Relaxed structures: Au3Cu

In Au3Cu, one Cu atom in 8 was replaced by Al, Ga or Ge. All runs used one cell of 32 atoms, in which the atoms and the lattice relaxed.

Al substituting for Cu in Au3Cu (Pm-3m), 1 in 8, relaxed in r2SCAN:
{"group": "Pm-3m", "cell": {"a": 8.035}, "sites": [["Al", "1a", 0, 0, 0], ["Au", "12i", 0, 0.2503, 0.2503], ["Au", "12j", 0.2504, 0.2504, 0.5], ["Cu", "1b", 0.5, 0.5, 0.5], ["Cu", "3c", 0, 0.5, 0.5], ["Cu", "3d", 0, 0, 0.5]]}

Al substituting for Cu in Au3Cu (Pm-3m), 1 in 8, relaxed in PBEsol:
{"group": "Pm-3m", "cell": {"a": 7.966}, "sites": [["Al", "1a", 0, 0, 0], ["Au", "12i", 0, 0.2505, 0.2505], ["Au", "12j", 0.2504, 0.2504, 0.5], ["Cu", "1b", 0.5, 0.5, 0.5], ["Cu", "3c", 0, 0.5, 0.5], ["Cu", "3d", 0, 0, 0.5]]}

Al substituting for Cu in Au3Cu (Pm-3m), 1 in 8, relaxed in HSE06:
{"group": "Pm-3m", "cell": {"a": 8.057}, "sites": [["Al", "1a", 0, 0, 0], ["Au", "12i", 0, 0.2499, 0.2499], ["Au", "12j", 0.2502, 0.2502, 0.5], ["Cu", "1b", 0.5, 0.5, 0.5], ["Cu", "3c", 0, 0.5, 0.5], ["Cu", "3d", 0, 0, 0.5]]}

Ga substituting for Cu in Au3Cu (Pm-3m), 1 in 8, relaxed in r2SCAN:
{"group": "Pm-3m", "cell": {"a": 8.042}, "sites": [["Au", "12i", 0, 0.2519, 0.2519], ["Au", "12j", 0.2506, 0.2506, 0.5], ["Cu", "1b", 0.5, 0.5, 0.5], ["Cu", "3c", 0, 0.5, 0.5], ["Cu", "3d", 0, 0, 0.5], ["Ga", "1a", 0, 0, 0]]}

Ga substituting for Cu in Au3Cu (Pm-3m), 1 in 8, relaxed in PBEsol:
{"group": "Pm-3m", "cell": {"a": 7.972}, "sites": [["Au", "12i", 0, 0.2518, 0.2518], ["Au", "12j", 0.2506, 0.2506, 0.5], ["Cu", "1b", 0.5, 0.5, 0.5], ["Cu", "3c", 0, 0.5, 0.5], ["Cu", "3d", 0, 0, 0.5], ["Ga", "1a", 0, 0, 0]]}

Ga substituting for Cu in Au3Cu (Pm-3m), 1 in 8, relaxed in HSE06:
{"group": "Pm-3m", "cell": {"a": 8.065}, "sites": [["Au", "12i", 0, 0.2515, 0.2515], ["Au", "12j", 0.2504, 0.2504, 0.5], ["Cu", "1b", 0.5, 0.5, 0.5], ["Cu", "3c", 0, 0.5, 0.5], ["Cu", "3d", 0, 0, 0.5], ["Ga", "1a", 0, 0, 0]]}

Ge substituting for Cu in Au3Cu (Pm-3m), 1 in 8, relaxed in r2SCAN:
{"group": "Pm-3m", "cell": {"a": 8.052}, "sites": [["Au", "12i", 0, 0.2536, 0.2536], ["Au", "12j", 0.2509, 0.2509, 0.5], ["Cu", "1b", 0.5, 0.5, 0.5], ["Cu", "3c", 0, 0.5, 0.5], ["Cu", "3d", 0, 0, 0.5], ["Ge", "1a", 0, 0, 0]]}

Ge substituting for Cu in Au3Cu (Pm-3m), 1 in 8, relaxed in PBEsol:
{"group": "Pm-3m", "cell": {"a": 7.98}, "sites": [["Au", "12i", 0, 0.2533, 0.2533], ["Au", "12j", 0.2508, 0.2508, 0.5], ["Cu", "1b", 0.5, 0.5, 0.5], ["Cu", "3c", 0, 0.5, 0.5], ["Cu", "3d", 0, 0, 0.5], ["Ge", "1a", 0, 0, 0]]}

Ge substituting for Cu in Au3Cu (Pm-3m), 1 in 8, relaxed in HSE06:
{"group": "Pm-3m", "cell": {"a": 8.071}, "sites": [["Au", "12i", 0, 0.2528, 0.2528], ["Au", "12j", 0.2506, 0.2506, 0.5], ["Cu", "1b", 0.5, 0.5, 0.5], ["Cu", "3c", 0, 0.5, 0.5], ["Cu", "3d", 0, 0, 0.5], ["Ge", "1a", 0, 0, 0]]}
